Relaxed structures: CaPd5

Shear strain was applied to CaPd5 between [11-20] and [0001]. The strain is the decrease of the right angle between them, in hundredths of a radian. Only the atoms relaxed in the strained cells.

CaPd5 (P6/mmm), +0.75% shear strain between [11-20] and [0001], relaxed in PBEsol (VASP):
{"group": "C2/m", "cell": {"a": 5.256, "b": 9.104, "c": 4.382, "beta": 90.43}, "sites": [["Ca", "2a", 0, 0, 0], ["Pd", "2d", 0, 0.5, 0.5], ["Pd", "4f", 0.25, 0.25, 0.5], ["Pd", "4g", 0, 0.3334, 0]]}

CaPd5 (P6/mmm), +1.5% shear strain between [11-20] and [0001], relaxed in PBEsol (VASP):
{"group": "C2/m", "cell": {"a": 5.257, "b": 9.104, "c": 4.382, "beta": 90.86}, "sites": [["Ca", "2a", 0, 0, 0], ["Pd", "2d", 0, 0.5, 0.5], ["Pd", "4f", 0.25, 0.25, 0.5], ["Pd", "4g", 0, 0.3334, 0]]}

CaPd5 (P6/mmm), +2.25% shear strain between [11-20] and [0001], relaxed in PBEsol (VASP):
{"group": "C2/m", "cell": {"a": 5.257, "b": 9.104, "c": 4.382, "beta": 91.29}, "sites": [["Ca", "2a", 0, 0, 0], ["Pd", "2d", 0, 0.5, 0.5], ["Pd", "4f", 0.25, 0.25, 0.5], ["Pd", "4g", 0, 0.3335, 0]]}
